Sc7YN8 (Cmmm)

This crystal was built from Sc7AlN8 (Cmmm; itself made from ScN by substitution) by replacing Al by Y.

Method
VASP relaxed the cell in LDA, with PBE PAW potentials (N, Sc_sv, Y_sv), a 520 eV cutoff, Gaussian smearing of 0.1 eV. A copy was also relaxed with the machine-learned potential PET-OMAD-S.

Computing times, on virtual CPUs of a shared server
Method | k-points | One run
LDA (VASP) | 5×5×9 | 2.9 min on 6 CPUs
PET-OMAD-S | n/a | under 1 s on 1 CPU
One run is the wall time to compute the 16-atom cell from scratch, at fixed geometry with those k-points, plus any analysis of its bands, orbitals and charges, which differs between methods.

The density of states is a broadened average over interpolated bands, and can be 20% or more from the value at the Fermi level itself.

Structure
data_Sc7YN8
_symmetry_space_group_name_H-M 'Cmmm'
_symmetry_Int_Tables_number 65
_cell_length_a 6.353
_cell_length_b 17.953
_cell_length_c 3.174
_cell_angle_alpha 90
_cell_angle_beta 90
_cell_angle_gamma 90
loop_
_atom_site_label
_atom_site_fract_x
_atom_site_fract_y
_atom_site_fract_z
N1 0.25 0.25 0
N2 0 0.3735 0.5
N3 0.2625 0 0
N4 0 0.1291 0.5
Y1 0 0 0.5
Sc1 0.2532 0.1274 0
Sc2 0 0.2499 0.5
Sc3 0 0.5 0.5

Stability
At 0 K, PET-OMAD-S finds no imaginary vibration in a supercell of 64 atoms.

Properties
Property | LDA | PET-OMAD-S
Formation energy (eV/atom) | −2.266 | −2.049
Volume per atom (Å³) | 11.31 | 11.55
Bulk modulus (GPa) | n/a | 196
Density of states within 0.4 eV of E_F (states/eV per atom) | 0.05 | n/a

It has no band gap in LDA, and the states at the Fermi level are mainly Sc d and N p.